Rb2Zn2OSeS (Cm)

This crystal was built from Rb2Zn2OS2 (C2/m) by replacing 50% of the S by Se in an ordered pattern.

How was it computed?
The geometry is from HSE06 (our DFT code, 420 eV cutoff) under symmetry constraints. Single-point runs followed with r2SCAN+rVV10 (VASP). Values from r2SCAN (our DFT code) and the machine-learned potential MACE-MPA-0 follow a separate relaxation.

Computing times, on virtual CPUs of a shared AMD EPYC server
Method | k-points | One run
HSE06 (our DFT code) | 8×8×4 | 90 s on 4 CPUs
r2SCAN (our DFT code) | 8×8×4 | 1.9 min on 1 CPU
r2SCAN+rVV10 (VASP) | 8×8×4 | not given
HISS (our DFT code) | 4×4×2 | 76 s on 1 CPU
MACE-MPA-0 | n/a | under 1 s on 1 CPU
One run is the wall time to compute the 7-atom cell from scratch, at fixed geometry with those k-points, plus any analysis of its bands, orbitals and charges, which differs between methods. Semilocal runs correct the energies, forces and stresses of HISS (our DFT code) for a coarse k-mesh, and a single run's time leaves them out.

The formation energy's elemental references include the S8 molecule.

Where are the atoms?
The crystal is monoclinic (Cm). Its primitive cell in POSCAR format:
Rb2Zn2OSeS
1.0
6.112 -2.0118 -0.0004
6.112 2.0118 -0.0004
-4.0252 0 6.6956
O Se S Zn Rb
1 1 1 2 2
Direct
0.0022 0.0022 0.0062
0.1987 0.1987 0.7579
0.7955 0.7955 0.2264
0.174 0.174 0.0691
0.8301 0.8301 0.9422
0.447 0.447 0.6913
0.5526 0.5526 0.3068

What does the calculation predict?
Band gap (eV): HSE06 gives 3.15, r2SCAN gives 2.63, r2SCAN+rVV10 gives 2.50
Formation energy (eV/atom): HSE06 gives −1.223, r2SCAN gives −1.316, MACE-MPA-0 gives −1.159
Volume per atom (Å³): HSE06 gives 23.52, r2SCAN gives 23.06, MACE-MPA-0 gives 24.19
Bulk modulus (GPa): MACE-MPA-0 gives 24
Harmonic-mean electron mass (m_e): r2SCAN gives 0.262
Harmonic-mean hole mass (m_e): r2SCAN gives 0.75

In HSE06 the gap is direct. The Bethe-Salpeter method HSE06+BSE in the program VASP has no result, as it failed a test of convergence.

What is known of its stability?
At 0 K, HSE06 finds no imaginary vibration at the zone centre. Its HSE06 energy of mixing from Rb2Zn2OS2 and Rb2Zn2OSe2 in the C2/m structure is +4 meV/atom.